Ba2P2O7 (C2/m)

Ba2P2O7 was built from Sr2P2O7 (C2/m) by replacing Sr by Ba.

How was it computed?
r2SCAN: meta-GGA DFT (our DFT code), gave the structure
HSE06: hybrid DFT (VASP), at the r2SCAN geometry
PBEsol: plane-wave DFT (our DFT code), relaxed for itself
MACE-MPA-0+D3(BJ): machine-learned potential, relaxed for itself

Computing times, on virtual CPUs of a shared AMD EPYC server
Method | k-points | One run
r2SCAN (our DFT code) | 4×4×5 | 46 s on 1 CPU
PBEsol (our DFT code) | 4×4×5 | 23 s on 1 CPU
r2SCAN+D3(BJ) (our DFT code) | 4×4×5 | 66 s on 1 CPU
DD-RSH-CAM (our DFT code) | 3×3×3 | 64 s on 1 CPU
HSE06 (VASP) | 3×3×4 | not given
HSE06+BSE (VASP) | 4×4×4 | not given
MACE-MPA-0+D3(BJ) | n/a | under 1 s on 1 CPU
One run is the wall time to compute the 11-atom cell from scratch, at fixed geometry with those k-points, plus any analysis of its bands, orbitals and charges, which differs between methods. One run of DD-RSH-CAM (our DFT code) leaves out the run for its permittivity. Semilocal runs correct the energies, forces and stresses of HSE06 (VASP) for a coarse k-mesh, and a single run's time leaves them out. The time of a method with +BSE in its name includes its semilocal bands and screening, but not the run whose gap it borrows.

A machine-learned potential finds that this structure, once disturbed, distorts and gains at least 28 meV per atom. The formation energy's elemental references include orthorhombic P. The HSE06 k-mesh is coarse, which can put its gap about 0.05 eV off.

What does the calculation predict?
Property | r2SCAN | HSE06 | PBEsol | MACE-MPA-0+D3(BJ)
Band gap (eV) | 5.32 | 6.47 | 4.81 | n/a
Formation energy (eV/atom) | −2.911 | n/a | −2.765 | −2.913
Volume per atom (Å³) | 16.69 | n/a | 16.50 | 16.88
Harmonic-mean electron mass (m_e) | 0.548 | 0.527 | 0.505 | n/a
Harmonic-mean hole mass (m_e) | n/a | n/a | 2.77 | n/a
Mean electronic permittivity | 2.65 | n/a | 2.82 | n/a

In r2SCAN the gap is indirect; the valence edge is mainly O p. The hybrid DD-RSH-CAM in our DFT code disagrees on the band gap, giving 9.04 eV. Excitons were added by the Bethe-Salpeter equation (HSE06+BSE, in VASP), on PBEsol bands moved rigidly to the gap of HSE06. In tests, such excitons' binding energies lay up to 35% above those of published calculations. The ions are held still. In a polar crystal their screening weakens the real binding, at times severalfold if it is well under 1 eV. The equation's k-mesh and limited bands can put its refractive index 5% off, or 10% near the absorption edge. HSE06's gap is often 1 to 3 eV too narrow in a wide-gap crystal, and about 1 eV in a thin film, which puts the excitons too low by as much, and an index up to 15% too high. In HSE06+BSE, the lowest direct exciton's binding energy is 1.02 eV and the mean refractive index at 589 nm is 1.73. The binding energy counts from the smallest direct gap, and that exciton is dark or weak.

What is known of its stability?
At 0 K, r2SCAN finds it unstable, with imaginary vibration at the zone centre (down to 59i cm⁻¹).

Where are the atoms?
The crystal is monoclinic, C2/m (No. 12), with a = 7.492 Å, b = 10.088 Å, c = 4.909 Å, β = 98.3°. Its sites are O 2c (0, 0, 1/2), 4i (0.674, 0, 0.292), 8j (0.225, 0.1261, 0.269); P 4i (0.204, 0, 0.432); Ba 4g (0, 0.3021, 0). Ba has 6 O at 2.66 to 2.70 Å; P has 4 O at 1.52 to 1.61 Å.